Relaxed structures: CuAlO2

In CuAlO2, one Al atom in 7 was replaced by Ru or Ir. All runs used one cell of 28 atoms, in which the atoms and the lattice relaxed.

Ru substituting for Al in CuAlO2 (R-3m), 1 in 7, spin-polarized, relaxed in HSE06:
{"group": "R-3", "cell": {"a": 7.656, "c": 16.934}, "sites": [["Al", "18f", 0.0443, 0.81, 0.6668], ["Cu", "3b", 0, 0, 0.5], ["Cu", "18f", 0.0479, 0.8068, 0.1669], ["O", "6c", 0, 0, 0.3896], ["O", "18f", 0.0458, 0.8088, 0.2765], ["O", "18f", 0.0516, 0.796, 0.0576], ["Ru", "3a", 0, 0, 0]]}

Ru substituting for Al in CuAlO2 (R-3m), 1 in 7, spin-polarized, relaxed in PBEsol:
{"group": "R-3", "cell": {"a": 7.629, "c": 16.902}, "sites": [["Al", "18f", 0.0447, 0.235, 0.1667], ["Cu", "3a", 0, 0, 0], ["Cu", "18f", 0.0476, 0.2415, 0.6669], ["O", "6c", 0, 0, 0.1098], ["O", "18f", 0.0453, 0.2368, 0.7762], ["O", "18f", 0.0515, 0.2557, 0.5583], ["Ru", "3b", 0, 0, 0.5]]}

Ru substituting for Al in CuAlO2 (R-3m), 1 in 7, spin-polarized, relaxed in r2SCAN:
{"group": "R-3", "cell": {"a": 7.634, "c": 16.939}, "sites": [["Al", "18f", 0.0442, 0.2343, 0.1668], ["Cu", "3a", 0, 0, 0], ["Cu", "18f", 0.0478, 0.2414, 0.6668], ["O", "6c", 0, 0, 0.1103], ["O", "18f", 0.0454, 0.2368, 0.7764], ["O", "18f", 0.0519, 0.2574, 0.558], ["Ru", "3b", 0, 0, 0.5]]}

Ru substituting for Al in CuAlO2 (R-3m), 1 in 7, spin-polarized, relaxed in r2SCAN+D3(BJ):
{"group": "R-3", "cell": {"a": 7.598, "c": 16.906}, "sites": [["Al", "18f", 0.0442, 0.8099, 0.6667], ["Cu", "3b", 0, 0, 0.5], ["Cu", "18f", 0.0476, 0.8065, 0.1669], ["O", "6c", 0, 0, 0.3899], ["O", "18f", 0.0452, 0.8085, 0.2763], ["O", "18f", 0.052, 0.7944, 0.0582], ["Ru", "3a", 0, 0, 0]]}

Ir substituting for Al in CuAlO2 (R-3m), 1 in 7, relaxed in HSE06:
{"group": "R-3", "cell": {"a": 7.656, "c": 16.961}, "sites": [["Al", "18f", 0.044, 0.2339, 0.1668], ["Cu", "3a", 0, 0, 0], ["Cu", "18f", 0.048, 0.2415, 0.6671], ["Ir", "3b", 0, 0, 0.5], ["O", "6c", 0, 0, 0.1104], ["O", "18f", 0.0459, 0.237, 0.7766], ["O", "18f", 0.0516, 0.2556, 0.5577]]}

Ir substituting for Al in CuAlO2 (R-3m), 1 in 7, relaxed in PBEsol:
{"group": "R-3", "cell": {"a": 7.631, "c": 16.943}, "sites": [["Al", "18f", 0.0442, 0.8099, 0.6667], ["Cu", "3b", 0, 0, 0.5], ["Cu", "18f", 0.0478, 0.8061, 0.1672], ["Ir", "3a", 0, 0, 0], ["O", "6c", 0, 0, 0.3902], ["O", "18f", 0.0454, 0.8085, 0.2764], ["O", "18f", 0.0515, 0.7961, 0.0585]]}

Ir substituting for Al in CuAlO2 (R-3m), 1 in 7, relaxed in r2SCAN:
{"group": "R-3", "cell": {"a": 7.632, "c": 16.979}, "sites": [["Al", "18f", 0.0439, 0.2339, 0.1668], ["Cu", "3a", 0, 0, 0], ["Cu", "18f", 0.048, 0.2423, 0.6672], ["Ir", "3b", 0, 0, 0.5], ["O", "6c", 0, 0, 0.1103], ["O", "18f", 0.0455, 0.2369, 0.7766], ["O", "18f", 0.0519, 0.257, 0.5582]]}

Ir substituting for Al in CuAlO2 (R-3m), 1 in 7, relaxed in r2SCAN+D3(BJ):
{"group": "R-3", "cell": {"a": 7.595, "c": 16.949}, "sites": [["Al", "18f", 0.0439, 0.2339, 0.1667], ["Cu", "3a", 0, 0, 0], ["Cu", "18f", 0.0477, 0.242, 0.6673], ["Ir", "3b", 0, 0, 0.5], ["O", "6c", 0, 0, 0.1101], ["O", "18f", 0.0453, 0.2368, 0.7765], ["O", "18f", 0.0519, 0.2572, 0.5584]]}
